Relaxed structures: C6H3F3

In C6H3F3, every F atom was replaced by Cl, Br or I. Each began in the structure of C6H3F3, and the atoms and the lattice relaxed within its symmetry.

C6H3F3 (C2/c), relaxed in r2SCAN+D3(BJ)+SOC (our DFT code):
{"group": "C2/c", "cell": {"a": 8.087, "b": 10.79, "c": 7.092, "beta": 123.85}, "sites": [["C", "4e", 0, 0.3391, 0.25], ["C", "4e", 0, 0.4043, 0.75], ["C", "8f", 0.1683, 0.4696, 0.8027], ["C", "8f", 0.1704, 0.4024, 0.3024], ["F", "4e", 0, 0.2806, 0.75], ["F", "8f", 0.1706, 0.0955, 0.1465], ["H", "4e", 0, 0.2391, 0.25], ["H", "8f", 0.1967, 0.1457, 0.6583]]}

C6H3Cl3 (C2/c), relaxed in HSE06+D3 (VASP):
{"group": "C2/c", "cell": {"a": 9.538, "b": 11.362, "c": 7.213, "beta": 110.37}, "sites": [["C", "4e", 0, 0.3165, 0.75], ["C", "4e", 0, 0.4382, 0.25], ["C", "8f", 0.1343, 0.4989, 0.8062], ["C", "8f", 0.1343, 0.3768, 0.8049], ["Cl", "4e", 0, 0.2884, 0.25], ["Cl", "8f", 0.1983, 0.0714, 0.621], ["H", "4e", 0, 0.2213, 0.75], ["H", "8f", 0.2395, 0.3302, 0.846]]}

C6H3Cl3 (C2/c), relaxed in rVV10 (our DFT code):
{"group": "C2/c", "cell": {"a": 9.331, "b": 11.2, "c": 6.921, "beta": 110.22}, "sites": [["C", "4e", 0, 0.3108, 0.75], ["C", "4e", 0, 0.4386, 0.25], ["C", "8f", 0.138, 0.497, 0.8084], ["C", "8f", 0.1382, 0.3723, 0.8067], ["Cl", "4e", 0, 0.2839, 0.25], ["Cl", "8f", 0.1878, 0.0714, 0.6141], ["H", "4e", 0, 0.2136, 0.75], ["H", "8f", 0.2463, 0.3246, 0.8484]]}

C6H3Cl3 (C2/c), relaxed in r2SCAN+D3(BJ) (our DFT code):
{"group": "C2/c", "cell": {"a": 9.474, "b": 11.177, "c": 6.925, "beta": 108.91}, "sites": [["C", "4e", 0, 0.3145, 0.75], ["C", "4e", 0, 0.4359, 0.25], ["C", "8f", 0.134, 0.4999, 0.8051], ["C", "8f", 0.1343, 0.3757, 0.8037], ["Cl", "4e", 0, 0.2825, 0.25], ["Cl", "8f", 0.1977, 0.0741, 0.6222], ["H", "4e", 0, 0.2178, 0.75], ["H", "8f", 0.2393, 0.3284, 0.8434]]}

C6H3Cl3 (C2/c), relaxed in r2SCAN+D3(BJ)+SOC (our DFT code):
{"group": "C2/c", "cell": {"a": 9.481, "b": 11.179, "c": 6.923, "beta": 108.9}, "sites": [["C", "4e", 0, 0.3147, 0.75], ["C", "4e", 0, 0.4356, 0.25], ["C", "8f", 0.1339, 0.4999, 0.3053], ["C", "8f", 0.1342, 0.376, 0.804], ["Cl", "4e", 0, 0.2823, 0.25], ["Cl", "8f", 0.1979, 0.0744, 0.622], ["H", "4e", 0, 0.218, 0.75], ["H", "8f", 0.2392, 0.3287, 0.8441]]}

C6H3Br3 (C2/c), relaxed in HSE06+D3 (VASP):
{"group": "C2/c", "cell": {"a": 10.342, "b": 11.26, "c": 7.806, "beta": 115.86}, "sites": [["Br", "4e", 0, 0.3021, 0.75], ["Br", "8f", 0.1943, 0.0452, 0.1139], ["C", "4e", 0, 0.2838, 0.25], ["C", "4e", 0, 0.4682, 0.75], ["C", "8f", 0.1277, 0.3449, 0.3022], ["C", "8f", 0.1277, 0.468, 0.3046], ["H", "4e", 0, 0.1876, 0.25], ["H", "8f", 0.2276, 0.2977, 0.3405]]}

C6H3Br3 (C2/c), relaxed in rVV10 (our DFT code):
{"group": "C2/c", "cell": {"a": 10.07, "b": 11.091, "c": 7.407, "beta": 113.83}, "sites": [["Br", "4e", 0, 0.2911, 0.75], ["Br", "8f", 0.1855, 0.0509, 0.1055], ["C", "4e", 0, 0.2834, 0.25], ["C", "4e", 0, 0.4632, 0.75], ["C", "8f", 0.1303, 0.4716, 0.3069], ["C", "8f", 0.1306, 0.3457, 0.3037], ["H", "4e", 0, 0.1851, 0.25], ["H", "8f", 0.2325, 0.2974, 0.3423]]}

C6H3Br3 (C2/c), relaxed in r2SCAN+D3(BJ) (our DFT code):
{"group": "C2/c", "cell": {"a": 10.199, "b": 11.089, "c": 7.532, "beta": 114.89}, "sites": [["Br", "4e", 0, 0.2952, 0.75], ["Br", "8f", 0.191, 0.0487, 0.1134], ["C", "4e", 0, 0.2829, 0.25], ["C", "4e", 0, 0.4649, 0.75], ["C", "8f", 0.1286, 0.4701, 0.3044], ["C", "8f", 0.1288, 0.3449, 0.3017], ["H", "4e", 0, 0.1853, 0.25], ["H", "8f", 0.2294, 0.2971, 0.3392]]}

C6H3Br3 (C2/c), relaxed in r2SCAN+D3(BJ)+SOC (our DFT code):
{"group": "C2/c", "cell": {"a": 10.215, "b": 11.093, "c": 7.537, "beta": 115.17}, "sites": [["Br", "4e", 0, 0.2955, 0.75], ["Br", "8f", 0.191, 0.0484, 0.1136], ["C", "4e", 0, 0.2827, 0.25], ["C", "4e", 0, 0.4652, 0.75], ["C", "8f", 0.1286, 0.4698, 0.3042], ["C", "8f", 0.1288, 0.3447, 0.3015], ["H", "4e", 0, 0.1851, 0.25], ["H", "8f", 0.2293, 0.2969, 0.3389]]}

C6H3I3 (C2/c), unstable to distortion according to a learned potential, relaxed in HSE06+D3 (VASP):
{"group": "C2/c", "cell": {"a": 10.399, "b": 12.6, "c": 7.408, "beta": 90.86}, "sites": [["C", "4e", 0, 0.3654, 0.75], ["C", "4e", 0, 0.4128, 0.25], ["C", "8f", 0.114, 0.4198, 0.7776], ["C", "8f", 0.1142, 0.4699, 0.2769], ["H", "4e", 0, 0.2796, 0.75], ["H", "8f", 0.2029, 0.3766, 0.7993], ["I", "4e", 0, 0.2477, 0.25], ["I", "8f", 0.2078, 0.1023, 0.6809]]}

C6H3I3 (C2/c), unstable to distortion according to a learned potential, relaxed in rVV10 (our DFT code):
{"group": "C2/c", "cell": {"a": 10.107, "b": 12.318, "c": 7.069, "beta": 90.2}, "sites": [["C", "4e", 0, 0.3582, 0.75], ["C", "4e", 0, 0.4136, 0.25], ["C", "8f", 0.118, 0.4724, 0.2229], ["C", "8f", 0.1181, 0.414, 0.7219], ["H", "4e", 0, 0.27, 0.75], ["H", "8f", 0.2098, 0.3694, 0.6997], ["I", "4e", 0, 0.2408, 0.25], ["I", "8f", 0.1951, 0.1016, 0.8215]]}

C6H3I3 (C2/c), unstable to distortion according to a learned potential, relaxed in r2SCAN+D3(BJ) (our DFT code):
{"group": "C2/c", "cell": {"a": 10.324, "b": 12.275, "c": 7.109, "beta": 90.97}, "sites": [["C", "4e", 0, 0.3614, 0.75], ["C", "4e", 0, 0.4107, 0.25], ["C", "8f", 0.115, 0.417, 0.725], ["C", "8f", 0.115, 0.4696, 0.2261], ["H", "4e", 0, 0.2733, 0.75], ["H", "8f", 0.2043, 0.3728, 0.7054], ["I", "4e", 0, 0.2399, 0.25], ["I", "8f", 0.2042, 0.1045, 0.8109]]}

C6H3I3 (C2/c), unstable to distortion according to a learned potential, relaxed in r2SCAN+D3(BJ)+SOC (our DFT code):
{"group": "C2/c", "cell": {"a": 10.306, "b": 12.301, "c": 7.115, "beta": 91.0}, "sites": [["C", "4e", 0, 0.3614, 0.75], ["C", "4e", 0, 0.4112, 0.25], ["C", "8f", 0.1151, 0.417, 0.7243], ["C", "8f", 0.1151, 0.4699, 0.2255], ["H", "4e", 0, 0.2736, 0.75], ["H", "8f", 0.2045, 0.3728, 0.704], ["I", "4e", 0, 0.2403, 0.25], ["I", "8f", 0.2037, 0.1042, 0.8126]]}
